Relaxed structures: AlGaN2

The amount of Ge in AlGaN2 was varied, by putting it in place of one Ga atom in cells of 64, 32 and 16 atoms. In each cell the atoms and the lattice relaxed.

Ge substituting for Ga in AlGaN2 (R-3m), 6.25% Ge, relaxed in r2SCAN:
{"group": "R-3m", "cell": {"a": 11.705, "c": 14.351}, "sites": [["Al", "3b", 0, 0, 0.5], ["Al", "9d", 0, 0.5, 0.5], ["Al", "18g", 0, 0.2497, 0.5], ["Al", "18h", 0.0837, 0.1674, 0.1675], ["Ga", "9e", 0, 0.5, 0], ["Ga", "18f", 0, 0.2513, 0], ["Ga", "18h", 0.0832, 0.1664, 0.6664], ["Ge", "3a", 0, 0, 0], ["N", "6c", 0, 0, 0.2466], ["N", "18h", 0.0002, 0.5001, 0.7534], ["N", "18h", 0.0832, 0.1665, 0.913], ["N", "18h", 0.0833, 0.1665, 0.4203], ["N", "36i", 0.0001, 0.25, 0.7535]]}

Ge substituting for Ga in AlGaN2 (R-3m), 6.25% Ge, relaxed in PBE:
{"group": "R-3m", "cell": {"a": 11.824, "c": 14.499}, "sites": [["Al", "3b", 0, 0, 0.5], ["Al", "9d", 0, 0.5, 0.5], ["Al", "18g", 0, 0.2497, 0.5], ["Al", "18h", 0.0837, 0.1674, 0.1675], ["Ga", "9e", 0, 0.5, 0], ["Ga", "18f", 0, 0.2514, 0], ["Ga", "18h", 0.0832, 0.1663, 0.6664], ["Ge", "3a", 0, 0, 0], ["N", "6c", 0, 0, 0.2462], ["N", "18h", 0.0003, 0.5001, 0.7537], ["N", "18h", 0.0829, 0.1658, 0.9129], ["N", "18h", 0.0833, 0.1666, 0.4207], ["N", "36i", 0.0002, 0.2501, 0.754]]}

Ge substituting for Ga in AlGaN2 (R-3m), 12.5% Ge, relaxed in r2SCAN:
{"group": "R-3m", "cell": {"a": 5.864, "c": 28.773}, "sites": [["Al", "6c", 0, 0, 0.249], ["Al", "18h", 0.0012, 0.5006, 0.2497], ["Ga", "3b", 0, 0, 0.5], ["Ga", "9d", 0, 0.5, 0.5], ["Ga", "9e", 0, 0.5, 0], ["Ge", "3a", 0, 0, 0], ["N", "6c", 0, 0, 0.1233], ["N", "6c", 0, 0, 0.3768], ["N", "18h", 0.0004, 0.5002, 0.1233], ["N", "18h", 0.0022, 0.5011, 0.3771]]}

Ge substituting for Ga in AlGaN2 (R-3m), 12.5% Ge, relaxed in PBE:
{"group": "R-3m", "cell": {"a": 5.923, "c": 29.064}, "sites": [["Al", "6c", 0, 0, 0.249], ["Al", "18h", 0.0013, 0.5006, 0.2496], ["Ga", "3b", 0, 0, 0.5], ["Ga", "9d", 0, 0.5, 0.5], ["Ga", "9e", 0, 0.5, 0], ["Ge", "3a", 0, 0, 0], ["N", "6c", 0, 0, 0.1231], ["N", "6c", 0, 0, 0.377], ["N", "18h", 0.0004, 0.5002, 0.1231], ["N", "18h", 0.0018, 0.5009, 0.3772]]}

Ge substituting for Ga in AlGaN2 (R-3m), 25% Ge, relaxed in r2SCAN:
{"group": "R-3m", "cell": {"a": 5.884, "c": 14.47}, "sites": [["Al", "3b", 0, 0, 0.5], ["Al", "9d", 0, 0.5, 0.5], ["Ga", "9e", 0, 0.5, 0], ["Ge", "3a", 0, 0, 0], ["N", "6c", 0, 0, 0.2468], ["N", "18h", 0.0033, 0.5016, 0.2453]]}

Ge substituting for Ga in AlGaN2 (R-3m), 25% Ge, relaxed in PBE:
{"group": "R-3m", "cell": {"a": 5.942, "c": 14.614}, "sites": [["Al", "3a", 0, 0, 0], ["Al", "9e", 0, 0.5, 0], ["Ga", "9d", 0, 0.5, 0.5], ["Ge", "3b", 0, 0, 0.5], ["N", "6c", 0, 0, 0.2536], ["N", "18h", 0.0029, 0.5014, 0.745]]}
